Relaxed structures: AcOBr

Films of AcOBr were cut with (100) or (101) faces. Each has the bulk's composition, and bare surfaces. The in-plane lattice was held at the bulk's, and all atoms relaxed.

AcOBr (P4/nmm), relaxed in HSE06:
{"group": "P4/nmm", "origin": 2, "cell": {"a": 4.287, "c": 7.656}, "sites": [["Ac", "2c", 0.25, 0.25, 0.8376], ["Br", "2c", 0.25, 0.25, 0.3625], ["O", "2a", 0.25, 0.75, 0]]}

AcOBr (P4/nmm), relaxed in r2SCAN+D3(BJ)-ATM:
{"group": "P4/nmm", "origin": 2, "cell": {"a": 4.299, "c": 7.525}, "sites": [["Ac", "2c", 0.25, 0.25, 0.8344], ["Br", "2c", 0.25, 0.25, 0.3651], ["O", "2a", 0.25, 0.75, 0]]}

The (100) surface of AcOBr (P4/nmm), 10.7 Å film, relaxed in HSE06:
15
Lattice="4.2867 0 0 0 7.6597 0 0 0 21.5232" pbc="T T F"
Br 0 2.959 6.385
O 2.143 7.339 6.603
Ac 0 6.326 6.697
Ac 2.143 1.317 8.493
O 0 0.056 8.581
Br 2.143 4.877 8.771
O 2.143 0.109 10.762
Br 0 2.723 10.762
Ac 0 6.567 10.762
Br 2.143 4.877 12.752
O 0 0.056 12.943
Ac 2.143 1.317 13.03
Ac 0 6.326 14.826
O 2.143 7.339 14.92
Br 0 2.959 15.139

The (100) surface of AcOBr (P4/nmm), 10.7 Å film, relaxed in PBEsol:
15
Lattice="4.2616 0 0 0 7.4321 0 0 0 21.5232" pbc="T T F"
Br 0 2.843 6.418
O 2.131 7.149 6.621
Ac 0 6.135 6.703
Ac 2.131 1.311 8.525
O 0 0.047 8.607
Br 2.131 4.712 8.754
O 2.131 0.1 10.762
Br 0 2.704 10.762
Ac 0 6.31 10.762
Br 2.131 4.712 12.769
O 0 0.047 12.916
Ac 2.131 1.311 12.998
Ac 0 6.135 14.82
O 2.131 7.149 14.902
Br 0 2.843 15.105

The (100) surface of AcOBr (P4/nmm), 10.7 Å film, relaxed in r2SCAN:
15
Lattice="4.3074 0 0 0 7.5983 0 0 0 21.5232" pbc="T T F"
Br 0 2.905 6.358
O 2.154 7.297 6.586
Ac 0 6.287 6.665
Ac 2.154 1.324 8.493
O 0 0.052 8.576
Br 2.154 4.828 8.744
O 2.154 0.102 10.762
Br 0 2.723 10.762
Ac 0 6.488 10.762
Br 2.154 4.828 12.779
O 0 0.052 12.947
Ac 2.154 1.324 13.031
Ac 0 6.287 14.858
O 2.154 7.297 14.937
Br 0 2.905 15.166

The (100) surface of AcOBr (P4/nmm), 10.7 Å film, relaxed in r2SCAN+D3(BJ)-ATM:
15
Lattice="4.2993 0 0 0 7.5252 0 0 0 21.5232" pbc="T T F"
Br 0 2.87 6.351
O 2.15 7.236 6.585
Ac 0 6.228 6.659
Ac 2.15 1.32 8.502
O 0 0.049 8.582
Br 2.15 4.774 8.739
O 2.15 0.099 10.762
Br 0 2.716 10.762
Ac 0 6.407 10.762
Br 2.15 4.774 12.784
O 0 0.049 12.941
Ac 2.15 1.32 13.022
Ac 0 6.228 14.864
O 2.15 7.236 14.938
Br 0 2.87 15.172

The (101) surface of AcOBr (P4/nmm), 11.1 Å film, relaxed in HSE06:
18
Lattice="8.777 0 0 0 4.2867 0 0 0 23.4781" pbc="T T F"
Ac 5.569 2.143 6.725
Br 3.116 0 7.11
O 6.382 0 7.172
Br 0.054 2.143 8.43
O 5.464 2.143 9.003
Ac 6.688 0 9.59
Ac 3.32 2.143 10.212
O 4.395 0 10.804
Br 0.956 0 11.313
Br 6.826 2.143 12.166
O 3.386 2.143 12.674
Ac 4.462 0 13.266
Ac 1.093 2.143 13.889
O 2.317 0 14.476
Br 7.728 0 15.049
O 1.4 2.143 16.306
Br 4.666 2.143 16.368
Ac 2.213 0 16.753

The (101) surface of AcOBr (P4/nmm), 11.1 Å film, relaxed in PBEsol:
18
Lattice="8.5673 0 0 0 4.2616 0 0 0 23.4781" pbc="T T F"
Ac 5.484 2.131 6.766
O 6.315 0 7.203
Br 3.072 0 7.255
Br 0.157 2.131 8.487
O 5.388 2.131 9.029
Ac 6.584 0 9.631
Ac 3.227 2.131 10.208
O 4.313 0 10.811
Br 0.921 0 11.324
Br 6.674 2.131 12.154
O 3.283 2.131 12.667
Ac 4.368 0 13.27
Ac 1.011 2.131 13.847
O 2.208 0 14.449
Br 7.439 0 14.991
Br 4.523 2.131 16.223
O 1.28 2.131 16.275
Ac 2.111 0 16.712

The (101) surface of AcOBr (P4/nmm), 11.1 Å film, relaxed in r2SCAN:
18
Lattice="8.7342 0 0 0 4.3074 0 0 0 23.4781" pbc="T T F"
Ac 5.59 2.154 6.723
Br 3.124 0 7.193
O 6.396 0 7.169
Br 0.099 2.154 8.411
O 5.476 2.154 9.004
Ac 6.687 0 9.604
Ac 3.306 2.154 10.196
O 4.391 0 10.804
Br 0.949 0 11.306
Br 6.794 2.154 12.172
O 3.352 2.154 12.674
Ac 4.437 0 13.283
Ac 1.056 2.154 13.874
O 2.267 0 14.474
Br 7.645 0 15.067
O 1.347 2.154 16.309
Br 4.619 2.154 16.285
Ac 2.154 0 16.755

The (101) surface of AcOBr (P4/nmm), 11.1 Å film, relaxed in r2SCAN+D3(BJ)-ATM:
18
Lattice="8.6673 0 0 0 4.2993 0 0 0 23.4781" pbc="T T F"
Ac 5.562 2.15 6.726
Br 3.103 0 7.206
O 6.376 0 7.17
Br 0.139 2.15 8.432
O 5.448 2.15 9.004
Ac 6.652 0 9.61
Ac 3.276 2.15 10.195
O 4.362 0 10.803
Br 0.939 0 11.314
Br 6.745 2.15 12.164
O 3.322 2.15 12.675
Ac 4.408 0 13.284
Ac 1.032 2.15 13.868
O 2.236 0 14.474
Br 7.545 0 15.047
O 1.309 2.15 16.308
Br 4.581 2.15 16.272
Ac 2.122 0 16.752
